Computed properties of AsSeBr (P3m1)

This crystal was modelled from AsSeCl (P3m1) by replacing Cl by Br.

The geometry is from rev-vdW-DF2 (VASP, 370 eV cutoff) under symmetry constraints. Single-point runs followed with the hybrid HSE06+D3(BJ) (VASP).

Computing times, on virtual CPUs of a shared AMD EPYC server
Method | k-points | One run
rev-vdW-DF2 (VASP) | 9×9×5 | 29 s on 1 CPU
r2SCAN+D3(BJ) (VASP) | 9×9×5 | 41 s on 1 CPU
r2SCAN0 (VASP) | 5×5×3 | 59 s on 2 CPUs
HSE06+D3(BJ) (VASP) | 5×5×3 | 92 s on 2 CPUs
RPA@r2SCAN (VASP) | n/a | 20 min on 8 CPUs
One run is the wall time to compute the 3-atom cell from scratch, at fixed geometry with those k-points, plus any analysis of its bands, orbitals and charges, which differs between methods. Semilocal runs correct the energies, forces and stresses of HSE06+D3(BJ) (VASP) for a coarse k-mesh, and a single run's time leaves them out. The RPA's time for a cell covers about twenty starts of its program, on the primitive cell and several k-meshes, which count as one run.

The formation energy's elemental references include the Br2 molecule. For the thermal conductivity, force constants were fitted to randomly displaced supercells, with k-meshes of their own, for the phonons' Boltzmann equation with three-phonon, four-phonon and isotope scattering. The crystal is perfect, ordered and at its 0 K volume, and conduction and scattering by electrons are left out. With r2SCAN or PBEsol, half of about 90 measured crystals came within a fifth and nine in ten within a factor of 2, not counting the softest and most anharmonic, for which no value is given. Where no program gave Born charges under r2SCAN, PBEsol's were used, which in eleven tests changed a value by up to 4%. In four layered crystals, rev-vdW-DF2 came within 35% along the layers and up to twice too high across them. A learned potential lacks long-range dipole forces, and is typically 10 to 25% from DFT. The HSE06+D3(BJ) k-mesh is coarse, which can put its gap about 0.05 eV off.

The crystal is trigonal (P3m1). Its primitive cell in POSCAR format:
AsSeBr
1.0
3.7866 0 0
-1.8933 3.2793 0
0 0 6.2278
Br As Se
1 1 1
Direct
0.6667 0.3333 0.7166
0 0 0.0114
0.3333 0.6667 0.2437

Property | rev-vdW-DF2 | HSE06+D3(BJ)
Band gap (eV) | 1.00 | 1.51
Formation energy (eV/atom) | −0.410 | n/a
Volume per atom (Å³) | 25.78 | n/a
Mean lattice thermal conductivity at 300 K (W/(m K)) | 3.61 | n/a

In rev-vdW-DF2 the gap is indirect; the valence edge is mainly Se p and Br p; the conduction edge is mainly As p. r2SCAN0 typically makes a semiconductor's gap 0.7 eV too wide. The hybrid r2SCAN0 in the program VASP disagrees on the band gap, giving 2.18 eV. r2SCAN+D3(BJ) in the program VASP disagrees on the mean lattice thermal conductivity at 300 K, giving 2.64 W/(m K).

At 0 K, rev-vdW-DF2 finds no imaginary vibration at the zone centre. The RPA's numerical error is about 5 meV per atom in a crystal with a clear gap and 15 in one without, or at times three times that, so it doesn't resolve smaller differences. In RPA@r2SCAN (VASP), at the rev-vdW-DF2 geometry and so with some strain energy, this crystal's formation energy from the elements is −0.313 eV/atom.